Relaxed structures: Ti4InN2S

In Ti4InN2S, a fraction x of the S atoms was replaced by Se. Every composition used one cell of 16 atoms with 2 of these sites, and the atoms and the lattice relaxed.

Ti4InN2S (Amm2), relaxed in r2SCAN:
{"group": "Amm2", "cell": {"a": 12.478, "b": 3.13, "c": 5.429}, "sites": [["In", "2a", 0, 0, 0.9997], ["N", "4c", 0.2741, 0, 0.6667], ["S", "2b", 0.5, 0, 0.3333], ["Ti", "4c", 0.1913, 0, 0.3337], ["Ti", "4c", 0.3649, 0, 0.9997]]}

Ti4InN2S (Amm2), relaxed in PBEsol:
{"group": "Amm2", "cell": {"a": 12.406, "b": 3.098, "c": 5.374}, "sites": [["In", "2a", 0, 0, 0.9997], ["N", "4c", 0.2737, 0, 0.6667], ["S", "2b", 0.5, 0, 0.3333], ["Ti", "4c", 0.1912, 0, 0.3336], ["Ti", "4c", 0.3654, 0, 0.9998]]}

Ti8In2N4SeS (Imm2), relaxed in PBEsol:
{"group": "Imm2", "cell": {"a": 3.12, "b": 24.971, "c": 5.409}, "sites": [["In", "4d", 0, 0.2498, 0.0002], ["N", "4d", 0, 0.114, 0.3337], ["N", "4d", 0, 0.3849, 0.3328], ["S", "2a", 0, 0, 0.6683], ["Se", "2b", 0, 0.5, 0.6652], ["Ti", "4d", 0, 0.0706, 0.9945], ["Ti", "4d", 0, 0.1555, 0.6652], ["Ti", "4d", 0, 0.3449, 0.6676], ["Ti", "4d", 0, 0.4308, 0.0059]]}

Ti4InN2Se (Amm2), relaxed in r2SCAN:
{"group": "Amm2", "cell": {"a": 12.598, "b": 3.182, "c": 5.511}, "sites": [["In", "2a", 0, 0, 0.0003], ["N", "4c", 0.2692, 0, 0.3333], ["Se", "2b", 0.5, 0, 0.6667], ["Ti", "4c", 0.1885, 0, 0.6665], ["Ti", "4c", 0.3538, 0, 0]]}

Ti4InN2Se (Amm2), relaxed in PBEsol:
{"group": "Amm2", "cell": {"a": 12.549, "b": 3.145, "c": 5.448}, "sites": [["In", "2a", 0, 0, 0.9997], ["N", "4c", 0.2685, 0, 0.6667], ["Se", "2b", 0.5, 0, "1/3"], ["Ti", "4c", 0.1879, 0, 0.3335], ["Ti", "4c", 0.3543, 0, 0]]}
